Relaxed structures: Y8IrSi15

A second Ir atom was put on Si sites at different distances from the first, in Ir-doped YSi2. All runs used one cell of 24 atoms, in which the atoms and the lattice relaxed.

Y8IrSi15 (P-6m2), relaxed in r2SCAN (our DFT code):
{"group": "P-6m2", "cell": {"a": 8.11, "c": 8.041}, "sites": [["Ir", "1d", "1/3", "2/3", 0.5], ["Si", "1c", "1/3", "2/3", 0], ["Si", "1e", "2/3", "1/3", 0], ["Si", "1f", "2/3", "1/3", 0.5], ["Si", "3j", 0.1666, 0.3331, 0], ["Si", "3j", 0.3357, 0.1678, 0], ["Si", "3k", 0.1701, 0.3402, 0.5], ["Si", "3k", 0.3261, 0.1631, 0.5], ["Y", "2g", 0, 0, 0.246], ["Y", "6n", 0.001, 0.5005, 0.2434]]}

Y8IrSi15 (P-6m2), relaxed in PBEsol (Quantum ESPRESSO):
{"group": "P-6m2", "cell": {"a": 8.087, "c": 7.854}, "sites": [["Ir", "1b", 0, 0, 0.5], ["Si", "1a", 0, 0, 0], ["Si", "1c", "1/3", "2/3", 0], ["Si", "1d", "1/3", "2/3", 0.5], ["Si", "3j", 0.0024, 0.5012, 0], ["Si", "3j", 0.3341, 0.167, 0], ["Si", "3k", 0.3271, 0.1636, 0.5], ["Si", "3k", 0.503, 0.0059, 0.5], ["Y", "2i", "2/3", "1/3", 0.2471], ["Y", "6n", 0.167, 0.3339, 0.2452]]}

Y4IrSi7 (Cmmm), close pair, relaxed in r2SCAN (our DFT code):
{"group": "Cmmm", "cell": {"a": 8.121, "b": 14.14, "c": 8.044}, "sites": [["Ir", "4j", 0, 0.09, 0.5], ["Si", "4i", 0, 0.0837, 0], ["Si", "4i", 0, 0.4175, 0], ["Si", "4j", 0, 0.4135, 0.5], ["Si", "8p", 0.2481, 0.3335, 0], ["Si", "8q", 0.2432, 0.1672, 0.5], ["Y", "8n", 0, 0.2502, 0.2463], ["Y", "8o", 0.2452, 0, 0.2487]]}

Y4IrSi7 (Cmmm), close pair, relaxed in PBEsol (Quantum ESPRESSO):
{"group": "Cmmm", "cell": {"a": 8.103, "b": 14.098, "c": 7.856}, "sites": [["Ir", "4i", 0, 0.4102, 0], ["Si", "4i", 0, 0.0858, 0], ["Si", "4j", 0, 0.0825, 0.5], ["Si", "4j", 0, 0.4163, 0.5], ["Si", "8p", 0.2442, 0.3327, 0], ["Si", "8q", 0.248, 0.1664, 0.5], ["Y", "8n", 0, 0.2492, 0.2528], ["Y", "8o", 0.2463, 0.5, 0.2507]]}

Y4IrSi7 (P-6m2), middle pair, relaxed in r2SCAN (our DFT code):
{"group": "P-6m2", "cell": {"a": 8.105, "c": 4.036}, "sites": [["Ir", "1f", "2/3", "1/3", 0.5], ["Si", "1b", 0, 0, 0.5], ["Si", "3k", 0.1686, 0.3372, 0.5], ["Si", "3k", 0.5025, 0.005, 0.5], ["Y", "1c", "1/3", "2/3", 0], ["Y", "3j", 0.3329, 0.1664, 0]]}

Y4IrSi7 (P-6m2), middle pair, relaxed in PBEsol (Quantum ESPRESSO):
{"group": "P-6m2", "cell": {"a": 8.09, "c": 3.933}, "sites": [["Ir", "1b", 0, 0, 0.5], ["Si", "1d", "1/3", "2/3", 0.5], ["Si", "3k", 0.3289, 0.1645, 0.5], ["Si", "3k", 0.5017, 0.0033, 0.5], ["Y", "1e", "2/3", "1/3", 0], ["Y", "3j", 0.1677, 0.3355, 0]]}

Y4IrSi7 (Cmcm), far pair, relaxed in r2SCAN (our DFT code):
{"group": "Cmcm", "cell": {"a": 8.094, "b": 14.039, "c": 8.095}, "sites": [["Ir", "4c", 0, 0.0829, 0.25], ["Si", "4c", 0, 0.0809, 0.75], ["Si", "4c", 0, 0.4132, 0.75], ["Si", "4c", 0, 0.4184, 0.25], ["Si", "8g", 0.2456, 0.1655, 0.25], ["Si", "8g", 0.2462, 0.1678, 0.75], ["Y", "8e", 0.2487, 0.5, 0], ["Y", "8f", 0, 0.2503, 0.5007]]}

Y4IrSi7 (Cmcm), far pair, relaxed in PBEsol (Quantum ESPRESSO):
{"group": "Cmcm", "cell": {"a": 8.069, "b": 14.001, "c": 7.914}, "sites": [["Ir", "4c", 0, 0.4172, 0.25], ["Si", "4c", 0, 0.0817, 0.25], ["Si", "4c", 0, 0.0865, 0.75], ["Si", "4c", 0, 0.4188, 0.75], ["Si", "8g", 0.2459, 0.3344, 0.25], ["Si", "8g", 0.2468, 0.3322, 0.75], ["Y", "8e", 0.2472, 0, 0], ["Y", "8f", 0, 0.2493, 0.5007]]}
